Relaxed structures: TiB2

One point defect at a time was put into TiB2: B vacancy; Ti vacancy; C interstitial. The perfect cell has 24 atoms. Its lattice was held, and the atoms relaxed.

A neutral Ti vacancy in TiB2 (P6/mmm), 24-atom cell, relaxed in PBE (VASP):
{"group": "P6/mmm", "cell": {"a": 6.065, "c": 6.451}, "sites": [["B", "4h", "1/3", "2/3", 0.2516], ["B", "12o", 0.1665, 0.333, 0.2497], ["Ti", "1b", 0, 0, 0.5], ["Ti", "3f", 0, 0.5, 0], ["Ti", "3g", 0, 0.5, 0.5]]}

A neutral C interstitial in TiB2 (P6/mmm), 24-atom cell, relaxed in r2SCAN (VASP):
{"group": "P-6m2", "cell": {"a": 6.054, "c": 6.457}, "sites": [["B", "2g", 0, 0, 0.2471], ["B", "2h", "1/3", "2/3", 0.2604], ["B", "6n", 0.3419, 0.171, 0.2623], ["B", "6n", 0.5003, 0.0007, 0.2539], ["C", "1a", 0, 0, 0], ["Ti", "1e", "2/3", "1/3", 0], ["Ti", "1f", "2/3", "1/3", 0.5], ["Ti", "3j", 0.1804, 0.3609, 0], ["Ti", "3k", 0.1651, 0.3303, 0.5]]}

A neutral C interstitial in TiB2 (P6/mmm), 24-atom cell, relaxed in PBE (VASP):
{"group": "P-6m2", "cell": {"a": 6.065, "c": 6.451}, "sites": [["B", "2g", 0, 0, 0.2471], ["B", "2h", "1/3", "2/3", 0.2605], ["B", "6n", 0.3418, 0.1709, 0.2617], ["B", "6n", 0.5003, 0.0006, 0.2539], ["C", "1a", 0, 0, 0], ["Ti", "1e", "2/3", "1/3", 0], ["Ti", "1f", "2/3", "1/3", 0.5], ["Ti", "3j", 0.1807, 0.3614, 0], ["Ti", "3k", 0.1651, 0.3302, 0.5]]}
